Crystal record: LiCa2Ni7 (P-4m2)

The starting structure is that of LiEu2Ga7 (P-4m2), with Ga replaced by Ni, and Eu replaced by Ca.

VASP relaxed the atoms and the lattice in PBE, with PBE PAW potentials (Li_sv, Ca_pv, Ni_pv), a 520 eV cutoff, Gaussian smearing of 0.1 eV and 7×7×3 k-points along the computed cell's own vectors. The spins are collinear and spin–orbit coupling is left out, so no moment has an orbital part. An atom's moment is the part within a sphere round it, so the atoms' moments needn't add up to the cell's. In a test, a search of spin orders like the one below ended with antiparallel spins for three in four known antiferromagnets, and with parallel ones for seven in eight ferromagnets.

Computing times, on virtual CPUs of a shared server
Method | k-points | Work | Runs | Total CPU time
PBE (VASP) | 7×7×3 | 1 cell of 10 atoms, relaxed | 6 | 4 h
A total includes any relaxation, mostly from another method's geometry, and further runs for band edges, spin states, other properties or references, whose cells and meshes can differ.

The PBE formation energy is against the pure elements, each relaxed by the same method, and has no fitted corrections. In a test on known compounds, such values lay typically 0.05 eV per atom from measured enthalpies, and over 0.18 in one case of ten.

The crystal is tetragonal, P-4m2 (No. 115), with a = 3.981 Å, c = 9.515 Å. These and the sites are of the conventional cell, and the computed one has 10 atoms.

Element | Site | Position | Spin moment in PBE (μB)
Li | 1d | 0, 0, 1/2 | −0.01
Ca | 2g | 1/2, 0, 0.2445 | −0.04
Ni | 2g | 0, 1/2, 0.3693 | 0.32
Ni | 2g | 0, 1/2, 0.1311 | 0.41
Ni | 1b | 1/2, 1/2, 0 | 0.22
Ni | 1c | 1/2, 1/2, 1/2 | 0.40
Ni | 1a | 0, 0, 0 | 0.46

Property | Method and value
Net spin moment of the 10-atom cell | PBE gives 2.25 μB
Formation energy | PBE gives 0.028 eV/atom
Volume | PBE gives 15.08 Å³ per atom

In PBE the state given has parallel spins, and no gap or one of under 0.1 eV. Its spins started with sizes of 1.5 μB on Ni. The crystal was first relaxed from a start with parallel spins, and two other patterns of signs were then tried at that geometry. The first state is the one given. The nearest other had antiparallel spins that cancel, and lay 6 meV per atom of Ni above it. So small a difference leaves the true order open. The relaxation kept the symmetry of the atoms and their starting spins. Any distortions of under 0.02 Å were then averaged out.

As the formation energy is positive, the crystal is unstable against its elements in this method.